Cubic EuAg3 from first principles

EuAg3 was built from EuAu3 (I4/mmm) by replacing Au by Ag.

Structure relaxed by PBEsol in the program VASP. Also run on that structure: all-electron LDA (FLEUR). Relaxed separately: the machine-learned potential PET-OMat-S.

Computing times, on virtual CPUs of a shared server
Method | k-points | One run
PBEsol (VASP) | 11×11×11 | not given
LDA (FLEUR) | 11×11×11 | 5 min on 1 CPU
PET-OMat-S | n/a | under 1 s on 1 CPU
One run is the wall time to compute the 4-atom cell from scratch, at fixed geometry with those k-points, plus any analysis of its bands, orbitals and charges, which differs between methods.

A machine-learned potential finds that this structure, once disturbed, distorts and gains at least 47 meV per atom. The density of states is a broadened average over interpolated bands, and can be 20% or more from the value at the Fermi level itself. The orbitals' densities at the program's own Fermi level add up to more than the PBEsol density of states. Two such values in three are over 10% too low, and some by half. PBEsol: Without U the 4f levels lie too near the Fermi level. LDA: The open 4f shell is treated as ordinary bands, which puts it at or too near the Fermi level, so gaps aren't realistic. The Fermi velocity is from interpolated bands, which at times puts it 10 to 20% too low. The spins were started parallel, and another order may lie lower.

The crystal is cubic, Fm-3m (No. 225), with a = 6.936 Å. Its sites are Eu 4a (0, 0, 0); Ag 8c (1/4, 1/4, 1/4), 4b (0, 0, 1/2).

At 0 K, PET-OMat-S finds it unstable, with imaginary vibration in a supercell of 32 atoms (down to 33i cm⁻¹).

Property | PBEsol | PET-OMat-S | LDA
Formation energy (eV/atom) | −0.135 | −0.169 | n/a
Spin moment per atom (μB) | 1.73 | n/a | 1.71
Volume per atom (Å³) | 20.86 | 22.70 | n/a
Bulk modulus (GPa) | n/a | 51 | n/a
Density of states at E_F (states/eV per atom) | 1.17 | n/a | 0.94
Mean Fermi velocity (10⁵ m/s) | 2.5 | n/a | 3.1

It has no band gap in PBEsol, and the states at the Fermi level are mainly Eu f.